Relaxed structures: ThN

In ThN, a fraction x of the Th atoms was replaced by Y. Every composition used one cell of 8 atoms with 4 of these sites, and the atoms and the lattice relaxed.

ThN (Fm-3m), relaxed in r2SCAN+SOC (our DFT code):
{"group": "Fm-3m", "cell": {"a": 5.166}, "sites": [["N", "4a", 0, 0, 0], ["Th", "4b", 0, 0, 0.5]]}

YTh3N4 (Pm-3m), relaxed in PBEsol (our DFT code):
{"group": "Pm-3m", "cell": {"a": 5.072}, "sites": [["N", "1a", 0, 0, 0], ["N", "3c", 0, 0.5, 0.5], ["Th", "3d", 0, 0, 0.5], ["Y", "1b", 0.5, 0.5, 0.5]]}

YTh3N4 (Pm-3m), relaxed in LDA (VASP):
{"group": "Pm-3m", "cell": {"a": 5.051}, "sites": [["N", "1a", 0, 0, 0], ["N", "3c", 0, 0.5, 0.5], ["Th", "3d", 0, 0, 0.5], ["Y", "1b", 0.5, 0.5, 0.5]]}

YThN2 (P4/mmm), relaxed in r2SCAN (our DFT code):
{"group": "P4/mmm", "cell": {"a": 3.582, "c": 5.021}, "sites": [["N", "1a", 0, 0, 0], ["N", "1d", 0.5, 0.5, 0.5], ["Th", "1c", 0.5, 0.5, 0], ["Y", "1b", 0, 0, 0.5]]}

YThN2 (P4/mmm), relaxed in PBEsol (our DFT code):
{"group": "P4/mmm", "cell": {"a": 3.553, "c": 4.985}, "sites": [["N", "1a", 0, 0, 0], ["N", "1d", 0.5, 0.5, 0.5], ["Th", "1c", 0.5, 0.5, 0], ["Y", "1b", 0, 0, 0.5]]}

YThN2 (P4/mmm), relaxed in LDA (VASP):
{"group": "P4/mmm", "cell": {"a": 3.536, "c": 4.961}, "sites": [["N", "1a", 0, 0, 0], ["N", "1d", 0.5, 0.5, 0.5], ["Th", "1c", 0.5, 0.5, 0], ["Y", "1b", 0, 0, 0.5]]}

YThN2 (P4/mmm), relaxed in r2SCAN+SOC (our DFT code):
{"group": "P4/mmm", "cell": {"a": 3.581, "c": 5.019}, "sites": [["N", "1a", 0, 0, 0], ["N", "1d", 0.5, 0.5, 0.5], ["Th", "1c", 0.5, 0.5, 0], ["Y", "1b", 0, 0, 0.5]]}

Y3ThN4 (Pm-3m), relaxed in PBEsol (our DFT code):
{"group": "Pm-3m", "cell": {"a": 4.938}, "sites": [["N", "1b", 0.5, 0.5, 0.5], ["N", "3d", 0, 0, 0.5], ["Th", "1a", 0, 0, 0], ["Y", "3c", 0, 0.5, 0.5]]}

Y3ThN4 (Pm-3m), relaxed in LDA (VASP):
{"group": "Pm-3m", "cell": {"a": 4.91}, "sites": [["N", "1b", 0.5, 0.5, 0.5], ["N", "3d", 0, 0, 0.5], ["Th", "1a", 0, 0, 0], ["Y", "3c", 0, 0.5, 0.5]]}
